Relaxed structures: Zn2GaAl3O8

In Zn2GaAl3O8, one O atom in 16 (next to 2 Al, 1 Ga and 1 Zn) was replaced by N or F. All runs used one cell of 28 atoms, in which the atoms and the lattice relaxed.

N substituting for O (next to 2 Al, 1 Ga and 1 Zn) in Zn2GaAl3O8 (R-3m), 1 in 16, spin-polarized, relaxed in PBEsol (VASP):
28
Lattice="-5.7472 0 -0.0159 -2.8737 -4.9772 -0.0159 2.8998 -1.6439 9.5569" pbc="T T T"
Al -5.737 -4.973 -0.019
Al -7.175 -2.482 -0.019
Al -4.302 -2.484 -0.009
O -5.745 -3.317 0.978
O -2.867 -3.156 1.071
O -4.167 -0.905 1.071
O -1.57 -0.907 1.08
Zn -2.874 -4.977 1.782
Ga -2.866 -1.655 2.368
Zn -5.746 -3.317 2.944
O -5.74 -5.138 3.655
O -2.896 -4.99 3.744
O -4.171 -2.408 3.669
O -1.573 -2.402 3.671
Al -2.874 -3.321 4.736
Al -1.437 -0.829 4.771
Al 1.434 -0.829 4.752
O -4.169 -4.221 5.846
O -2.866 -1.655 5.752
N -1.542 -4.208 5.862
O 0.008 -1.5 5.861
Zn -0.02 -3.33 6.601
Ga -2.82 -4.946 7.166
Zn -2.838 -1.638 7.721
O -4.13 -5.703 8.442
O -1.531 -5.714 8.481
O -2.841 -3.446 8.481
O 0.044 -3.292 8.566

F substituting for O (next to 2 Al, 1 Ga and 1 Zn) in Zn2GaAl3O8 (R-3m), 1 in 16, relaxed in PBEsol (VASP):
28
Lattice="-5.7783 0.0133 0.023 -2.8776 -5.0108 0.023 2.8548 -1.7012 9.6341" pbc="T T T"
Al -4.346 -2.509 0.033
Al -1.456 -2.514 0.05
Al -2.906 -0.004 0.05
O -5.789 -3.342 1.041
O -2.899 -3.18 1.121
O -4.203 -0.921 1.121
O -1.591 -0.918 1.119
Zn -2.879 -5.011 1.833
Ga -2.891 -1.669 2.406
Zn -5.822 -3.361 3.012
O -4.225 -2.439 3.713
O -1.603 -2.43 3.742
O -5.784 -5.184 3.765
O -2.871 -5.007 3.848
Al -2.943 -3.321 4.763
Al -4.348 -0.888 4.763
Al -1.457 -0.841 4.813
F -1.477 -4.202 5.789
O -2.905 -1.677 5.806
O -4.136 -4.25 5.92
O 0.03 -1.47 5.897
Zn 0.188 -3.241 6.755
Ga -3.017 -5.091 7.344
Zn -2.963 -1.71 7.827
O -4.268 -5.813 8.631
O -1.637 -5.805 8.594
O -2.945 -3.539 8.594
O -0.041 -3.373 8.688
